Be2ZnCdSe4 (Pm)

Be2ZnCdSe4 was modelled from BeZnSe2 (Pmn21) by replacing 50% of the Zn by Cd in an ordered pattern.

Structure relaxed by r2SCAN in our DFT code. Also run on that structure: the hybrid HSE06 (our DFT code) and PBEsol+U (Quantum ESPRESSO; U = 7 eV on Zn 3d with atomic projectors). Relaxed separately: PBEsol (our DFT code).

Computing times, on virtual CPUs of a shared AMD EPYC server
Method | k-points | One run
r2SCAN (our DFT code) | 7×4×5 | 84 s on 1 CPU
PBEsol (our DFT code) | 7×4×5 | 49 s on 1 CPU
PBEsol+U (Quantum ESPRESSO) | 7×4×5 | not given
r2SCAN+D3(BJ)-ATM (our DFT code) | 7×4×5 | 48 s on 1 CPU
TASK (GPAW) | 7×4×5 | not given
B3LYP (VASP) | 4×2×3 | not given
HSE06 (our DFT code) | 4×2×3 | 69 s on 1 CPU
One run is the wall time to compute the 8-atom cell from scratch, at fixed geometry with those k-points, plus any analysis of its bands, orbitals and charges, which differs between methods.

Band gap (eV): r2SCAN gives 2.32, HSE06 gives 2.79, PBEsol gives 1.74, PBEsol+U gives 1.67
Formation energy (eV/atom): r2SCAN gives −0.827, PBEsol gives −0.671
Volume per atom (Å³): r2SCAN gives 21.05, PBEsol gives 20.59
Mean static permittivity: r2SCAN gives 9.1, PBEsol gives 9.6
Bulk modulus (GPa): PBEsol gives 66
Harmonic-mean electron mass (m_e): r2SCAN gives 0.196, PBEsol gives 0.165, PBEsol+U gives 0.160
Long-wavelength refractive index: r2SCAN gives 2.46, PBEsol gives 2.62
Shear modulus (GPa): PBEsol gives 33

In r2SCAN the gap is nearly direct; the valence edge is mainly Se p.

At 0 K, r2SCAN finds no imaginary vibration at the zone centre. Its r2SCAN energy of mixing from BeZnSe2 and BeCdSe2 in the Pmn21 structure is +7 meV/atom.

The crystal is monoclinic (Pm). Its primitive cell in extended XYZ format, in Å:
8
Lattice="3.8657 0 0 0 7.8854 -0.0012 0 -0.0009 5.5234" pbc="T T T"
Be 0 4.855 5.487
Be 1.933 3.086 2.739
Cd 0 1.085 5.495
Zn 1.933 6.74 2.757
Se 0 3.206 3.975
Se 1.933 4.79 1.231
Se 0 6.681 4.232
Se 1.933 1.094 1.726

Be has 4 Se at 2.22 to 2.31 Å; Zn has 4 Se at 2.43 to 2.48 Å; Cd has 4 Se at 2.61 Å.